SbAl3P3As (Pmm2)

This crystal was derived from InAl3P3As (Pmm2; itself made from AlP by substitution) by replacing In by Sb.

We optimised the atoms and lattice with plane-wave PBE in Quantum ESPRESSO, keeping the symmetry. For comparison we relaxed it with the machine-learned potential MACE-MPA-0.

Computing times, on virtual CPUs of a shared server
Method | k-points | One run
PBE (Quantum ESPRESSO) | 9×9×3 | 6.1 min on 8 CPUs
r2SCAN (VASP) | 9×9×3 | not given
MACE-MPA-0 | n/a | under 1 s on 1 CPU
One run is the wall time to compute the 8-atom cell from scratch, at fixed geometry with those k-points, plus any analysis of its bands, orbitals and charges, which differs between methods.

A machine-learned potential finds that this structure, once disturbed, distorts and gains at least 67 meV per atom. The density of states is a broadened average over interpolated bands, and can be 20% or more from the value at the Fermi level itself. The formation energy's elemental references include orthorhombic P.

{"space_group": "Pmm2 (No. 25)", "abc_angstrom": [4.003, 4.01, 11.914], "angles": [90, 90, 90], "sites": [["Al", "1a", 0, 0, 0.9931], ["Al", "1d", 0.5, 0.5, 0.2356], ["Al", "1d", 0.5, 0.5, 0.769], ["P", "1b", 0, 0.5, 0.3459], ["P", "1c", 0.5, 0, 0.6589], ["P", "1b", 0, 0.5, 0.8809], ["As", "1c", 0.5, 0, 0.1147], ["Sb", "1a", 0, 0, 0.502]]}

Method | Formation energy (eV/atom) | Volume per atom (Å³) | Density of states at E_F (states/eV per atom)
PBE | −0.251 | 23.91 | 0.22
MACE-MPA-0 | −0.319 | 23.12 | n/a

It has no band gap in PBE.

At 0 K, MACE-MPA-0 finds it unstable against strain.